Relaxed structures: C18H12N2O2

In C18H12N2O2, every O atom was replaced by S or Se. Each began in the structure of C18H12N2O2, and the atoms and the lattice relaxed within its symmetry.

C18H12N2O2 (P-1), relaxed in rVV10:
{"group": "P-1", "cell": {"a": 3.763, "b": 6.294, "c": 13.578, "alpha": 87.03, "beta": 86.01, "gamma": 88.35}, "sites": [["C", "2i", 0.1308, 0.9117, 0.3711], ["C", "2i", 0.203, 0.7114, 0.4161], ["C", "2i", 0.226, 0.9535, 0.2712], ["C", "2i", 0.2406, 0.2229, 0.0456], ["C", "2i", 0.373, 0.5522, 0.3605], ["C", "2i", 0.3997, 0.7938, 0.2146], ["C", "2i", 0.4212, 0.0171, 0.0486], ["C", "2i", 0.472, 0.592, 0.2606], ["C", "2i", 0.4968, 0.8394, 0.1106], ["H", "2i", 0.0069, 0.965, 0.5863], ["H", "2i", 0.1242, 0.6781, 0.4941], ["H", "2i", 0.1645, 0.1085, 0.2358], ["H", "2i", 0.1823, 0.4434, 0.922], ["H", "2i", 0.3971, 0.5342, 0.7813], ["H", "2i", 0.4278, 0.3954, 0.395], ["N", "2i", 0.3053, 0.3027, 0.9471], ["O", "2i", 0.0617, 0.323, 0.11]]}

C18H12N2O2 (P-1), relaxed in r2SCAN+D3(BJ):
{"group": "P-1", "cell": {"a": 3.746, "b": 6.296, "c": 13.569, "alpha": 86.67, "beta": 85.91, "gamma": 87.94}, "sites": [["C", "2i", 0.1263, 0.9093, 0.369], ["C", "2i", 0.1997, 0.7097, 0.4139], ["C", "2i", 0.2228, 0.9514, 0.2697], ["C", "2i", 0.2405, 0.2229, 0.045], ["C", "2i", 0.3712, 0.5517, 0.3588], ["C", "2i", 0.3974, 0.7928, 0.2136], ["C", "2i", 0.4206, 0.017, 0.0484], ["C", "2i", 0.4711, 0.592, 0.2595], ["C", "2i", 0.4956, 0.8392, 0.1101], ["H", "2i", 0.0127, 0.9686, 0.5887], ["H", "2i", 0.12, 0.6759, 0.4914], ["H", "2i", 0.1611, 0.1056, 0.2342], ["H", "2i", 0.1855, 0.4425, 0.9223], ["H", "2i", 0.3967, 0.533, 0.7822], ["H", "2i", 0.4268, 0.3956, 0.3932], ["N", "2i", 0.3073, 0.3023, 0.9471], ["O", "2i", 0.0621, 0.323, 0.1082]]}

C18H12N2O2 (P-1), relaxed in HSE06+D3(BJ):
{"group": "P-1", "cell": {"a": 3.809, "b": 6.337, "c": 13.609, "alpha": 86.1, "beta": 85.19, "gamma": 86.48}, "sites": [["C", "2i", 0.1258, 0.9092, 0.368], ["C", "2i", 0.2013, 0.7103, 0.413], ["C", "2i", 0.2227, 0.9513, 0.269], ["C", "2i", 0.2374, 0.2225, 0.0446], ["C", "2i", 0.3748, 0.5531, 0.3582], ["C", "2i", 0.3997, 0.7936, 0.2133], ["C", "2i", 0.4203, 0.0168, 0.0483], ["C", "2i", 0.4747, 0.5935, 0.2592], ["C", "2i", 0.4982, 0.8403, 0.1097], ["H", "2i", 0.0144, 0.9687, 0.5899], ["H", "2i", 0.1222, 0.6767, 0.4905], ["H", "2i", 0.1597, 0.1054, 0.2334], ["H", "2i", 0.1809, 0.4411, 0.9221], ["H", "2i", 0.3915, 0.5314, 0.7823], ["H", "2i", 0.4317, 0.3971, 0.3928], ["N", "2i", 0.3015, 0.3004, 0.9471], ["O", "2i", 0.0598, 0.3217, 0.1076]]}

C18H12N2S2 (P-1), relaxed in rVV10:
{"group": "P-1", "cell": {"a": 3.791, "b": 7.498, "c": 12.793, "alpha": 96.99, "beta": 96.58, "gamma": 98.16}, "sites": [["C", "2i", 0.0128, 0.0185, 0.2793], ["C", "2i", 0.0235, 0.6595, 0.7172], ["C", "2i", 0.0855, 0.8378, 0.7733], ["C", "2i", 0.1346, 0.3733, 0.3884], ["C", "2i", 0.1728, 0.053, 0.3849], ["C", "2i", 0.2326, 0.2298, 0.44], ["C", "2i", 0.246, 0.8717, 0.884], ["C", "2i", 0.3963, 0.7879, 0.0505], ["C", "2i", 0.4502, 0.0254, 0.9484], ["H", "2i", 0.0334, 0.1194, 0.763], ["H", "2i", 0.0619, 0.6081, 0.9241], ["H", "2i", 0.107, 0.5472, 0.7554], ["H", "2i", 0.178, 0.5111, 0.4311], ["H", "2i", 0.2496, 0.941, 0.4245], ["H", "2i", 0.3514, 0.2556, 0.5233], ["N", "2i", 0.2193, 0.7344, 0.947], ["S", "2i", 0.3967, 0.6454, 0.1422]]}

C18H12N2S2 (P-1), relaxed in r2SCAN+D3(BJ):
{"group": "P-1", "cell": {"a": 3.789, "b": 7.549, "c": 12.705, "alpha": 96.89, "beta": 95.94, "gamma": 99.18}, "sites": [["C", "2i", 0.0145, 0.0204, 0.2774], ["C", "2i", 0.0248, 0.6621, 0.7183], ["C", "2i", 0.0847, 0.8382, 0.7745], ["C", "2i", 0.131, 0.3707, 0.3871], ["C", "2i", 0.1718, 0.055, 0.3827], ["C", "2i", 0.2286, 0.2295, 0.4382], ["C", "2i", 0.2462, 0.8722, 0.8847], ["C", "2i", 0.3998, 0.7883, 0.0499], ["C", "2i", 0.4489, 0.0254, 0.9487], ["H", "2i", 0.0291, 0.1154, 0.7655], ["H", "2i", 0.0678, 0.61, 0.9244], ["H", "2i", 0.1088, 0.552, 0.7562], ["H", "2i", 0.1727, 0.5066, 0.4299], ["H", "2i", 0.2497, 0.9451, 0.422], ["H", "2i", 0.3454, 0.2552, 0.5213], ["N", "2i", 0.2229, 0.7356, 0.947], ["S", "2i", 0.4014, 0.6458, 0.1402]]}

C18H12N2S2 (P-1), relaxed in HSE06+D3(BJ):
{"group": "P-1", "cell": {"a": 3.831, "b": 7.474, "c": 12.806, "alpha": 96.74, "beta": 97.11, "gamma": 98.99}, "sites": [["C", "2i", 0.0116, 0.0188, 0.2769], ["C", "2i", 0.026, 0.6614, 0.719], ["C", "2i", 0.0858, 0.8383, 0.7748], ["C", "2i", 0.1284, 0.3712, 0.3862], ["C", "2i", 0.1685, 0.0531, 0.382], ["C", "2i", 0.2257, 0.2286, 0.4371], ["C", "2i", 0.2462, 0.8721, 0.8851], ["C", "2i", 0.3941, 0.7877, 0.0495], ["C", "2i", 0.4505, 0.0254, 0.9487], ["H", "2i", 0.0329, 0.1183, 0.7657], ["H", "2i", 0.0619, 0.6095, 0.9242], ["H", "2i", 0.1081, 0.5498, 0.7571], ["H", "2i", 0.1702, 0.5081, 0.429], ["H", "2i", 0.2454, 0.9418, 0.4213], ["H", "2i", 0.3429, 0.2541, 0.52], ["N", "2i", 0.2183, 0.7354, 0.9473], ["S", "2i", 0.3939, 0.6458, 0.14]]}

C18H12N2Se2 (P-1), relaxed in r2SCAN+D3(BJ) (doubtful: it relaxed to a cell whose proportions differ from the given one's by over 8%):
{"group": "P-1", "cell": {"a": 3.867, "b": 7.876, "c": 12.342, "alpha": 97.13, "beta": 94.84, "gamma": 100.69}, "sites": [["C", "2i", 0.0091, 0.6715, 0.713], ["C", "2i", 0.0314, 0.0245, 0.2788], ["C", "2i", 0.0721, 0.8406, 0.772], ["C", "2i", 0.1538, 0.3606, 0.3938], ["C", "2i", 0.1928, 0.0579, 0.3857], ["C", "2i", 0.242, 0.8747, 0.8834], ["C", "2i", 0.2529, 0.2255, 0.4439], ["C", "2i", 0.4124, 0.7951, 0.0502], ["C", "2i", 0.4436, 0.0244, 0.9481], ["H", "2i", 0.013, 0.1059, 0.7661], ["H", "2i", 0.0786, 0.6203, 0.9245], ["H", "2i", 0.0969, 0.5665, 0.7494], ["H", "2i", 0.1992, 0.4913, 0.4385], ["H", "2i", 0.2712, 0.9523, 0.4238], ["H", "2i", 0.3729, 0.2504, 0.5284], ["N", "2i", 0.2305, 0.7427, 0.9467], ["Se", "2i", 0.4207, 0.6426, 0.1489]]}

C18H12N2Se2 (P-1), relaxed in HSE06+D3(BJ) (doubtful: it relaxed to a cell whose proportions differ from the given one's by over 8%):
{"group": "P-1", "cell": {"a": 3.897, "b": 7.764, "c": 12.492, "alpha": 96.91, "beta": 96.05, "gamma": 100.17}, "sites": [["C", "2i", 0.02, 0.6695, 0.7147], ["C", "2i", 0.0257, 0.0238, 0.2786], ["C", "2i", 0.0788, 0.8401, 0.7725], ["C", "2i", 0.1407, 0.3635, 0.3915], ["C", "2i", 0.1864, 0.0582, 0.3848], ["C", "2i", 0.2431, 0.2275, 0.4419], ["C", "2i", 0.245, 0.8744, 0.8839], ["C", "2i", 0.4056, 0.7939, 0.05], ["C", "2i", 0.4467, 0.0246, 0.9481], ["H", "2i", 0.0164, 0.1084, 0.7654], ["H", "2i", 0.0745, 0.6189, 0.9243], ["H", "2i", 0.1081, 0.5632, 0.7518], ["H", "2i", 0.1832, 0.4957, 0.4355], ["H", "2i", 0.2669, 0.9517, 0.4233], ["H", "2i", 0.364, 0.2531, 0.5258], ["N", "2i", 0.2271, 0.742, 0.9471], ["Se", "2i", 0.411, 0.6417, 0.1488]]}
